Relaxed structures: In2Ga2SSe3

Biaxial strain was applied to In2Ga2SSe3 in the (001) plane. Positive strain is tensile. Indices refer to the conventional cell of the ordered crystal (Pm). The atoms and the rest of the lattice relaxed, so that the only stress is the imposed one.

In2Ga2SSe3 (Pm), relaxed in HSE06+D3 (VASP):
{"group": "Pm", "cell": {"a": 6.682, "b": 3.829, "c": 8.685, "beta": 104.62}, "sites": [["Ga", "1a", 0.0014, 0, 0.9961], ["Ga", "1b", 0.6069, 0.5, 0.3358], ["In", "1a", 0.1049, 0, 0.3085], ["In", "1b", 0.5059, 0.5, 0.0227], ["S", "1b", 0.1206, 0.5, 0.8838], ["Se", "1a", 0.632, 0, 0.8623], ["Se", "1a", 0.8138, 0, 0.4654], ["Se", "1b", 0.3297, 0.5, 0.4716]]}

In2Ga2SSe3 (Pm), relaxed in rev-vdW-DF2 (VASP):
{"group": "Pm", "cell": {"a": 6.72, "b": 3.853, "c": 8.478, "beta": 105.1}, "sites": [["Ga", "1a", 0.999, 0, 0.988], ["Ga", "1b", 0.6092, 0.5, 0.3439], ["In", "1a", 0.1062, 0, 0.3097], ["In", "1b", 0.5051, 0.5, 0.0215], ["S", "1b", 0.1172, 0.5, 0.8704], ["Se", "1a", 0.6264, 0, 0.8505], ["Se", "1a", 0.8203, 0, 0.4782], ["Se", "1b", 0.332, 0.5, 0.4841]]}

In2Ga2SSe3 (Pm), -1.2% biaxial strain in the (001) plane, relaxed in HSE06+D3 (VASP):
{"group": "Pm", "cell": {"a": 6.595, "b": 3.779, "c": 8.705, "beta": 104.41}, "sites": [["Ga", "1a", 0.0007, 0, 0.9948], ["Ga", "1b", 0.6075, 0.5, 0.3371], ["In", "1a", 0.1041, 0, 0.3059], ["In", "1b", 0.5072, 0.5, 0.0254], ["S", "1b", 0.1212, 0.5, 0.8817], ["Se", "1a", 0.6297, 0, 0.8606], ["Se", "1a", 0.8163, 0, 0.4678], ["Se", "1b", 0.3286, 0.5, 0.4729]]}

In2Ga2SSe3 (Pm), -1.2% biaxial strain in the (001) plane, relaxed in rev-vdW-DF2 (VASP):
{"group": "Pm", "cell": {"a": 6.639, "b": 3.806, "c": 8.535, "beta": 104.81}, "sites": [["Ga", "1a", 0.9985, 0, 0.9877], ["Ga", "1b", 0.6094, 0.5, 0.3443], ["In", "1a", 0.105, 0, 0.3065], ["In", "1b", 0.5069, 0.5, 0.0246], ["S", "1b", 0.1186, 0.5, 0.8701], ["Se", "1a", 0.6248, 0, 0.8502], ["Se", "1a", 0.822, 0, 0.479], ["Se", "1b", 0.3302, 0.5, 0.4837]]}

In2Ga2SSe3 (Pm), -1.2% biaxial strain in the (001) plane, relaxed in r2SCAN+D3(BJ) (VASP):
{"group": "Pm", "cell": {"a": 6.582, "b": 3.774, "c": 8.564, "beta": 104.61}, "sites": [["Ga", "1a", 0.9999, 0, 0.9905], ["Ga", "1b", 0.6081, 0.5, 0.3414], ["In", "1a", 0.1043, 0, 0.3057], ["In", "1b", 0.5074, 0.5, 0.0256], ["S", "1b", 0.1199, 0.5, 0.8751], ["Se", "1a", 0.6277, 0, 0.8555], ["Se", "1a", 0.8189, 0, 0.4736], ["Se", "1b", 0.3292, 0.5, 0.4787]]}

In2Ga2SSe3 (Pm), -2.4% biaxial strain in the (001) plane, relaxed in HSE06+D3 (VASP):
{"group": "Pm", "cell": {"a": 6.515, "b": 3.733, "c": 8.743, "beta": 104.25}, "sites": [["Ga", "1a", 0.9998, 0, 0.9939], ["Ga", "1b", 0.6081, 0.5, 0.338], ["In", "1a", 0.1031, 0, 0.3032], ["In", "1b", 0.5086, 0.5, 0.0281], ["S", "1b", 0.1218, 0.5, 0.8804], ["Se", "1a", 0.6273, 0, 0.8596], ["Se", "1a", 0.8188, 0, 0.4696], ["Se", "1b", 0.3277, 0.5, 0.4734]]}

In2Ga2SSe3 (Pm), -2.4% biaxial strain in the (001) plane, relaxed in rev-vdW-DF2 (VASP):
{"group": "Pm", "cell": {"a": 6.558, "b": 3.76, "c": 8.593, "beta": 104.56}, "sites": [["Ga", "1a", 0.9977, 0, 0.9872], ["Ga", "1b", 0.6098, 0.5, 0.3449], ["In", "1a", 0.1037, 0, 0.3033], ["In", "1b", 0.5088, 0.5, 0.0278], ["S", "1b", 0.12, 0.5, 0.8699], ["Se", "1a", 0.6227, 0, 0.8498], ["Se", "1a", 0.8241, 0, 0.48], ["Se", "1b", 0.3285, 0.5, 0.4832]]}

In2Ga2SSe3 (Pm), -2.4% biaxial strain in the (001) plane, relaxed in r2SCAN+D3(BJ) (VASP):
{"group": "Pm", "cell": {"a": 6.502, "b": 3.728, "c": 8.615, "beta": 104.39}, "sites": [["Ga", "1a", 0.999, 0, 0.9899], ["Ga", "1b", 0.609, 0.5, 0.3422], ["In", "1a", 0.1031, 0, 0.3028], ["In", "1b", 0.5089, 0.5, 0.0285], ["S", "1b", 0.1209, 0.5, 0.8745], ["Se", "1a", 0.6254, 0, 0.8549], ["Se", "1a", 0.8213, 0, 0.475], ["Se", "1b", 0.3279, 0.5, 0.4785]]}

In2Ga2SSe3 (Pm), -3.6% biaxial strain in the (001) plane, relaxed in HSE06+D3 (VASP):
{"group": "Pm", "cell": {"a": 6.435, "b": 3.687, "c": 8.785, "beta": 104.05}, "sites": [["Ga", "1a", 0.9992, 0, 0.9931], ["Ga", "1b", 0.6085, 0.5, 0.3389], ["In", "1a", 0.1018, 0, 0.3005], ["In", "1b", 0.5104, 0.5, 0.0308], ["S", "1b", 0.1231, 0.5, 0.8794], ["Se", "1a", 0.6252, 0, 0.8586], ["Se", "1a", 0.8211, 0, 0.4712], ["Se", "1b", 0.3261, 0.5, 0.4736]]}

In2Ga2SSe3 (Pm), -3.6% biaxial strain in the (001) plane, relaxed in rev-vdW-DF2 (VASP):
{"group": "Pm", "cell": {"a": 6.478, "b": 3.714, "c": 8.645, "beta": 104.29}, "sites": [["Ga", "1a", 0.997, 0, 0.9865], ["Ga", "1b", 0.6102, 0.5, 0.3457], ["In", "1a", 0.1022, 0, 0.3003], ["In", "1b", 0.5108, 0.5, 0.0309], ["S", "1b", 0.1218, 0.5, 0.8695], ["Se", "1a", 0.6207, 0, 0.8493], ["Se", "1a", 0.8262, 0, 0.4813], ["Se", "1b", 0.3265, 0.5, 0.4828]]}

In2Ga2SSe3 (Pm), -3.6% biaxial strain in the (001) plane, relaxed in r2SCAN+D3(BJ) (VASP):
{"group": "Pm", "cell": {"a": 6.422, "b": 3.682, "c": 8.665, "beta": 104.13}, "sites": [["Ga", "1a", 0.9985, 0, 0.9894], ["Ga", "1b", 0.6093, 0.5, 0.3426], ["In", "1a", 0.1018, 0, 0.3], ["In", "1b", 0.5107, 0.5, 0.0313], ["S", "1b", 0.1224, 0.5, 0.8739], ["Se", "1a", 0.6235, 0, 0.8543], ["Se", "1a", 0.8231, 0, 0.4762], ["Se", "1b", 0.3261, 0.5, 0.4783]]}

In2Ga2SSe3 (Pm), -3.6% biaxial strain in the (001) plane, other dimensions held, relaxed in HSE06+D3 (VASP):
{"group": "Pm", "cell": {"a": 6.435, "b": 3.687, "c": 8.635, "beta": 104.14}, "sites": [["Ga", "1a", 0.9989, 0, 0.9903], ["Ga", "1b", 0.6089, 0.5, 0.3417], ["In", "1a", 0.1025, 0, 0.3024], ["In", "1b", 0.5095, 0.5, 0.0289], ["S", "1b", 0.1222, 0.5, 0.8746], ["Se", "1a", 0.6246, 0, 0.8544], ["Se", "1a", 0.822, 0, 0.4756], ["Se", "1b", 0.3266, 0.5, 0.4783]]}

In2Ga2SSe3 (Pm), -3.6% biaxial strain in the (001) plane, other dimensions held, relaxed in rev-vdW-DF2 (VASP):
{"group": "Pm", "cell": {"a": 6.478, "b": 3.714, "c": 8.457, "beta": 104.58}, "sites": [["Ga", "1a", 0.9965, 0, 0.9827], ["Ga", "1b", 0.611, 0.5, 0.3494], ["In", "1a", 0.1033, 0, 0.3024], ["In", "1b", 0.5094, 0.5, 0.0288], ["S", "1b", 0.12, 0.5, 0.8632], ["Se", "1a", 0.6191, 0, 0.8442], ["Se", "1a", 0.8283, 0, 0.4867], ["Se", "1b", 0.3277, 0.5, 0.4888]]}

In2Ga2SSe3 (Pm), -3.6% biaxial strain in the (001) plane, other dimensions held, relaxed in r2SCAN+D3(BJ) (VASP):
{"group": "Pm", "cell": {"a": 6.422, "b": 3.682, "c": 8.488, "beta": 104.36}, "sites": [["Ga", "1a", 0.9982, 0, 0.9858], ["Ga", "1b", 0.6097, 0.5, 0.3462], ["In", "1a", 0.1026, 0, 0.302], ["In", "1b", 0.5097, 0.5, 0.0293], ["S", "1b", 0.1212, 0.5, 0.8681], ["Se", "1a", 0.6224, 0, 0.8495], ["Se", "1a", 0.8247, 0, 0.4814], ["Se", "1b", 0.327, 0.5, 0.484]]}
